Relaxed structures: Hf2Ti3CN4

The amount of Zr in Hf2Ti3CN4 was varied, by putting it in place of one Hf atom (next to 1 C and 5 N) in cells of 50 and 20 atoms. In each cell the atoms and the lattice relaxed.

Zr substituting for Hf (next to 1 C and 5 N) in Hf2Ti3CN4 (I4mm), 10% Zr, relaxed in r2SCAN (VASP):
{"group": "I4", "cell": {"a": 6.938, "c": 22.017}, "sites": [["C", "2a", 0, 0, 0.6948], ["C", "8c", 0.1003, 0.2998, 0.1955], ["Hf", "2a", 0, 0, 0.4055], ["Hf", "8c", 0.0996, 0.2998, 0.9054], ["Hf", "8c", 0.1015, 0.3002, 0.2949], ["N", "2a", 0, 0, 0.0992], ["N", "2a", 0, 0, 0.2999], ["N", "2a", 0, 0, 0.5033], ["N", "2a", 0, 0, 0.9043], ["N", "8c", 0.1, 0.2997, 0.4026], ["N", "8c", 0.1001, 0.3003, 0.5992], ["N", "8c", 0.1002, 0.3003, 0.0034], ["N", "8c", 0.1013, 0.3045, 0.7998], ["Ti", "2a", 0, 0, 0.006], ["Ti", "2a", 0, 0, 0.1929], ["Ti", "2a", 0, 0, 0.5996], ["Ti", "8c", 0.0994, 0.2997, 0.6931], ["Ti", "8c", 0.1007, 0.3005, 0.0997], ["Ti", "8c", 0.1009, 0.3005, 0.5061], ["Zr", "2a", 0, 0, 0.7957]]}

Zr substituting for Hf (next to 1 C and 5 N) in Hf2Ti3CN4 (I4mm), 10% Zr, relaxed in PBEsol (VASP):
{"group": "I4", "cell": {"a": 6.896, "c": 21.832}, "sites": [["C", "2a", 0, 0, 0.4948], ["C", "8c", 0.1002, 0.2999, 0.9953], ["Hf", "2a", 0, 0, 0.2051], ["Hf", "8c", 0.0997, 0.2998, 0.705], ["Hf", "8c", 0.1014, 0.3002, 0.0956], ["N", "2a", 0, 0, 0.0992], ["N", "2a", 0, 0, 0.3036], ["N", "2a", 0, 0, 0.7045], ["N", "2a", 0, 0, 0.8994], ["N", "8c", 0.1, 0.2997, 0.2029], ["N", "8c", 0.1001, 0.3002, 0.3993], ["N", "8c", 0.1001, 0.3002, 0.8036], ["N", "8c", 0.1011, 0.3038, 0.5991], ["Ti", "2a", 0, 0, 0.3994], ["Ti", "2a", 0, 0, 0.8057], ["Ti", "2a", 0, 0, 0.9935], ["Ti", "8c", 0.0996, 0.2998, 0.4936], ["Ti", "8c", 0.1005, 0.3003, 0.3057], ["Ti", "8c", 0.1005, 0.3003, 0.8995], ["Zr", "2a", 0, 0, 0.5964]]}

Zr substituting for Hf (next to 1 C and 5 N) in Hf2Ti3CN4 (I4mm), 25% Zr, relaxed in r2SCAN (VASP):
20
Lattice="-3.1077 3.1077 0 -3.1078 -3.1078 0 1.5539 1.5539 11.0161" pbc="T T T"
Ti -1.554 -1.554 2.045
Ti -1.554 1.554 2.039
C -3.108 0 2.106
C 0 0 2.083
Hf -3.108 0 4.297
Zr 0 0 4.302
N -1.554 -1.554 4.404
N -1.554 1.554 4.408
Hf -1.554 -1.554 6.728
N -3.108 0 6.664
N 0 0 6.701
Hf -1.554 1.554 6.732
N -1.554 -1.554 8.884
N -1.554 1.554 8.885
Ti -3.108 0 8.954
Ti 0 0 8.951
Ti -1.554 -1.554 11.006
N -3.108 0 10.999
N 0 0 10.998
Ti -1.554 1.554 11.005

Zr substituting for Hf (next to 1 C and 5 N) in Hf2Ti3CN4 (I4mm), 25% Zr, relaxed in PBEsol (VASP):
20
Lattice="-3.0879 3.0879 0 -3.088 -3.088 0 1.544 1.544 10.922" pbc="T T T"
Ti -1.544 -1.544 2.043
Ti -1.544 1.544 2.039
C -3.088 0 2.083
C 0 0 2.065
N -1.544 -1.544 4.348
Hf -3.088 0 4.277
Zr 0 0 4.284
N -1.544 1.544 4.35
N -3.088 0 6.613
N 0 0 6.647
Hf -1.544 -1.544 6.661
Hf -1.544 1.544 6.664
N -1.544 -1.544 8.815
N -1.544 1.544 8.816
Ti -3.088 0 8.866
Ti 0 0 8.865
Ti -1.544 -1.544 10.907
N -3.088 0 10.909
N 0 0 10.909
Ti -1.544 1.544 10.908
